Relaxed structures: C3H3BrN2S3

In C3H3BrN2S3, every H atom was replaced by F or Cl. Each began in the structure of C3H3BrN2S3, and the atoms and the lattice relaxed within its symmetry.

C3H3BrN2S3 (P21/m), relaxed in r2SCAN+D3(BJ)+SOC:
{"group": "P2_1/m", "cell": {"a": 7.032, "b": 6.804, "c": 8.295, "beta": 99.96}, "sites": [["Br", "2e", 0.4432, 0.75, 0.3737], ["C", "2e", 0.0238, 0.75, 0.3126], ["C", "2e", 0.1998, 0.75, 0.427], ["C", "2e", 0.2313, 0.25, 0.9709], ["H", "2e", 0.2468, 0.25, 0.1036], ["H", "4f", 0.2957, 0.1176, 0.9299], ["N", "2e", 0.1334, 0.25, 0.6201], ["N", "2e", 0.1714, 0.75, 0.583], ["S", "2e", 0.0248, 0.75, 0.1045], ["S", "2e", 0.0729, 0.25, 0.4207], ["S", "2e", 0.3292, 0.75, 0.7585]]}

C3H3BrN2S3 (P21/m), relaxed in HSE06+D3(BJ):
{"group": "P2_1/m", "cell": {"a": 7.034, "b": 6.83, "c": 8.227, "beta": 99.62}, "sites": [["Br", "2e", 0.4419, 0.75, 0.3727], ["C", "2e", 0.0238, 0.75, 0.3148], ["C", "2e", 0.2007, 0.75, 0.4284], ["C", "2e", 0.231, 0.25, 0.9682], ["H", "2e", 0.2473, 0.25, 0.1021], ["H", "4f", 0.2955, 0.1181, 0.9268], ["N", "2e", 0.1303, 0.25, 0.6147], ["N", "2e", 0.1725, 0.75, 0.5844], ["S", "2e", 0.0235, 0.75, 0.1054], ["S", "2e", 0.0681, 0.25, 0.4153], ["S", "2e", 0.3306, 0.75, 0.7608]]}

C3F3BrN2S3 (P21/m), relaxed in rVV10:
{"group": "P2_1/m", "cell": {"a": 7.011, "b": 6.912, "c": 8.788, "beta": 95.1}, "sites": [["Br", "2e", 0.4088, 0.75, 0.335], ["C", "2e", 0.0095, 0.25, 0.7223], ["C", "2e", 0.1554, 0.75, 0.385], ["C", "2e", 0.2305, 0.25, 0.9978], ["F", "2e", 0.2267, 0.25, 0.1529], ["F", "4f", 0.329, 0.0919, 0.9591], ["N", "2e", 0.111, 0.75, 0.532], ["N", "2e", 0.1761, 0.25, 0.6623], ["S", "2e", 0.0221, 0.75, 0.0805], ["S", "2e", 0.1403, 0.25, 0.4741], ["S", "2e", 0.2548, 0.75, 0.6957]]}

C3F3BrN2S3 (P21/m), relaxed in r2SCAN+D3(BJ)+SOC:
{"group": "P2_1/m", "cell": {"a": 7.054, "b": 7.019, "c": 8.864, "beta": 93.02}, "sites": [["Br", "2e", 0.3823, 0.75, 0.3262], ["C", "2e", 0.0274, 0.25, 0.7313], ["C", "2e", 0.1312, 0.75, 0.3739], ["C", "2e", 0.2371, 0.25, 0.9977], ["F", "2e", 0.2319, 0.25, 0.1485], ["F", "4f", 0.3327, 0.0966, 0.9572], ["N", "2e", 0.0794, 0.75, 0.5181], ["N", "2e", 0.1936, 0.25, 0.6709], ["S", "2e", 0.01, 0.75, 0.0754], ["S", "2e", 0.1649, 0.25, 0.4877], ["S", "2e", 0.2133, 0.75, 0.6789]]}

C3F3BrN2S3 (P21/m), relaxed in HSE06+D3(BJ):
{"group": "P2_1/m", "cell": {"a": 7.074, "b": 7.106, "c": 8.883, "beta": 93.16}, "sites": [["Br", "2e", 0.3784, 0.25, 0.3254], ["C", "2e", 0.0299, 0.75, 0.7309], ["C", "2e", 0.1297, 0.25, 0.3732], ["C", "2e", 0.2397, 0.75, 0.9971], ["F", "2e", 0.2336, 0.75, 0.1465], ["F", "4f", 0.3343, 0.5992, 0.9572], ["N", "2e", 0.0788, 0.25, 0.5158], ["N", "2e", 0.1929, 0.75, 0.669], ["S", "2e", 0.0056, 0.25, 0.0763], ["S", "2e", 0.1614, 0.75, 0.4873], ["S", "2e", 0.2134, 0.25, 0.6765]]}

C3Cl3BrN2S3 (P21/m), relaxed in rVV10:
{"group": "P2_1/m", "cell": {"a": 6.969, "b": 7.041, "c": 10.538, "beta": 104.63}, "sites": [["Br", "2e", 0.427, 0.75, 0.5813], ["C", "2e", 0.1284, 0.75, 0.8859], ["C", "2e", 0.1403, 0.25, 0.3667], ["C", "2e", 0.3278, 0.25, 0.46], ["Cl", "2e", 0.1172, 0.75, 0.0551], ["Cl", "4f", 0.2611, 0.5429, 0.8539], ["N", "2e", 0.0149, 0.75, 0.5815], ["N", "2e", 0.3135, 0.25, 0.5857], ["S", "2e", 0.0609, 0.25, 0.5805], ["S", "2e", 0.1367, 0.25, 0.1988], ["S", "2e", 0.4985, 0.25, 0.7253]]}

C3Cl3BrN2S3 (P21/m), relaxed in r2SCAN+D3(BJ)+SOC:
{"group": "P2_1/m", "cell": {"a": 6.991, "b": 7.106, "c": 10.706, "beta": 105.09}, "sites": [["Br", "2e", 0.426, 0.75, 0.58], ["C", "2e", 0.1244, 0.75, 0.8799], ["C", "2e", 0.1453, 0.25, 0.3661], ["C", "2e", 0.3321, 0.25, 0.4582], ["Cl", "2e", 0.1182, 0.75, 0.0455], ["Cl", "4f", 0.2527, 0.5469, 0.8477], ["N", "2e", 0.0076, 0.75, 0.5831], ["N", "2e", 0.3166, 0.25, 0.5809], ["S", "2e", 0.0691, 0.25, 0.5743], ["S", "2e", 0.1389, 0.25, 0.2019], ["S", "2e", 0.4964, 0.25, 0.7189]]}

C3Cl3BrN2S3 (P21/m), relaxed in HSE06+D3(BJ):
{"group": "P2_1/m", "cell": {"a": 6.985, "b": 7.196, "c": 10.521, "beta": 104.58}, "sites": [["Br", "2e", 0.4333, 0.75, 0.5834], ["C", "2e", 0.1275, 0.75, 0.8847], ["C", "2e", 0.1393, 0.25, 0.3642], ["C", "2e", 0.3264, 0.25, 0.4566], ["Cl", "2e", 0.1189, 0.75, 0.0515], ["Cl", "4f", 0.2547, 0.5507, 0.8521], ["N", "2e", 0.011, 0.75, 0.5823], ["N", "2e", 0.3102, 0.25, 0.5802], ["S", "2e", 0.0665, 0.25, 0.5766], ["S", "2e", 0.1337, 0.25, 0.1977], ["S", "2e", 0.4901, 0.25, 0.7197]]}

C3F3BrN2S3 (P21/m), held on the lattice of C3H3BrN2S3, relaxed in r2SCAN+D3(BJ):
{"group": "P2_1/m", "cell": {"a": 7.032, "b": 6.802, "c": 8.298, "beta": 99.93}, "sites": [["Br", "2e", 0.4301, 0.75, 0.3337], ["C", "2e", 0.0119, 0.75, 0.2648], ["C", "2e", 0.1844, 0.75, 0.3815], ["C", "2e", 0.2332, 0.25, 0.0238], ["F", "2e", 0.2435, 0.25, 0.1866], ["F", "4f", 0.3256, 0.0922, 0.9834], ["N", "2e", 0.1489, 0.25, 0.6745], ["N", "2e", 0.149, 0.75, 0.5357], ["S", "2e", 0.0248, 0.75, 0.0578], ["S", "2e", 0.0967, 0.25, 0.4761], ["S", "2e", 0.2987, 0.75, 0.7133]]}

C3F3BrN2S3 (P21/m), held on the lattice of C3H3BrN2S3, relaxed in rVV10:
{"group": "P2_1/m", "cell": {"a": 7.008, "b": 6.765, "c": 8.204, "beta": 99.66}, "sites": [["Br", "2e", 0.44, 0.75, 0.3297], ["C", "2e", 0.0166, 0.75, 0.2622], ["C", "2e", 0.1902, 0.75, 0.3801], ["C", "2e", 0.2329, 0.25, 0.0272], ["F", "2e", 0.2476, 0.25, 0.1949], ["F", "4f", 0.327, 0.0889, 0.9845], ["N", "2e", 0.1466, 0.25, 0.6766], ["N", "2e", 0.1555, 0.75, 0.5375], ["S", "2e", 0.0286, 0.75, 0.0506], ["S", "2e", 0.0952, 0.25, 0.4736], ["S", "2e", 0.3073, 0.75, 0.7178]]}

C3F3BrN2S3 (P21/m), held on the lattice of C3H3BrN2S3, relaxed in r2SCAN+D3(BJ)+SOC:
{"group": "P2_1/m", "cell": {"a": 7.032, "b": 6.803, "c": 8.294, "beta": 99.95}, "sites": [["Br", "2e", 0.43, 0.75, 0.3337], ["C", "2e", 0.0117, 0.75, 0.2647], ["C", "2e", 0.1842, 0.75, 0.3816], ["C", "2e", 0.2334, 0.25, 0.0239], ["F", "2e", 0.2439, 0.25, 0.1868], ["F", "4f", 0.3258, 0.0922, 0.9835], ["N", "2e", 0.1489, 0.75, 0.5358], ["N", "2e", 0.149, 0.25, 0.6746], ["S", "2e", 0.0246, 0.75, 0.0576], ["S", "2e", 0.0968, 0.25, 0.4761], ["S", "2e", 0.2985, 0.75, 0.7136]]}

C3F3BrN2S3 (P21/m), held on the lattice of C3H3BrN2S3, relaxed in HSE06+D3(BJ):
{"group": "P2_1/m", "cell": {"a": 7.035, "b": 6.833, "c": 8.221, "beta": 99.55}, "sites": [["Br", "2e", 0.4286, 0.75, 0.3301], ["C", "2e", 0.0112, 0.75, 0.2629], ["C", "2e", 0.1844, 0.75, 0.379], ["C", "2e", 0.2349, 0.25, 0.0245], ["F", "2e", 0.2473, 0.25, 0.1878], ["F", "4f", 0.3254, 0.0937, 0.9824], ["N", "2e", 0.1467, 0.25, 0.6732], ["N", "2e", 0.1488, 0.75, 0.5332], ["S", "2e", 0.022, 0.75, 0.054], ["S", "2e", 0.0929, 0.25, 0.4745], ["S", "2e", 0.2977, 0.75, 0.7122]]}
